Crystal record: Pb2YTaS6 (C2/m)

This crystal was derived from Pb2BiTaS6 (C2/m; itself made from Ba2BiSbO6 by substitution) by replacing Bi by Y.

Method
Structure relaxed by PBE in the program VASP. Also run on that structure: the hybrid PBE0 (VASP). Relaxed separately: the machine-learned potential SevenNet-l3i5.

Computing times, on virtual CPUs of a shared server
Method | k-points | One run
PBE (VASP) | 4×4×4 | 3.7 min on 1 CPU
PBE0 (VASP) | 2×2×2 | 10 min on 2 CPUs
SevenNet-l3i5 | n/a | under 1 s on 1 CPU
One run is the wall time to compute the 10-atom cell from scratch, at fixed geometry with those k-points, plus any analysis of its bands, orbitals and charges, which differs between methods.

A machine-learned potential finds that this structure, once disturbed, distorts and gains at least 34 meV per atom. The PBE0 k-mesh misses a band edge, which was reached by a step of 0.29 eV along the PBE bands. Spin-orbit coupling is left out of the properties listed below, though the crystal holds Pb. The formation energy's elemental references include the S8 molecule.

Structure
data_Pb2YTaS6
_symmetry_space_group_name_H-M 'C2/m'
_symmetry_Int_Tables_number 12
_cell_length_a 11.937
_cell_length_b 7.073
_cell_length_c 7.118
_cell_angle_alpha 90
_cell_angle_beta 124.86
_cell_angle_gamma 90
loop_
_atom_site_label
_atom_site_fract_x
_atom_site_fract_y
_atom_site_fract_z
S1 0.0641 0.2568 0.329
S2 0.2679 0 0.1576
Ta1 0 0.5 0.5
Pb1 0.2512 0 0.7065
Y1 0 0 0

Properties
Property | Method and value
Band gap (eV) | PBE gives 0.73, PBE0 gives 2.10
Formation energy (eV/atom) | PBE gives −0.983, SevenNet-l3i5 gives −1.004
Volume per atom (Å³) | PBE gives 24.65, SevenNet-l3i5 gives 24.74
Bulk modulus (GPa) | SevenNet-l3i5 gives 63
Harmonic-mean electron mass (m_e) | PBE gives 0.457

In PBE the gap is indirect; the valence edge is mainly S p; the conduction edge is mainly Ta d.

Stability
At 0 K, SevenNet-l3i5 finds a vibration that is very soft or unstable.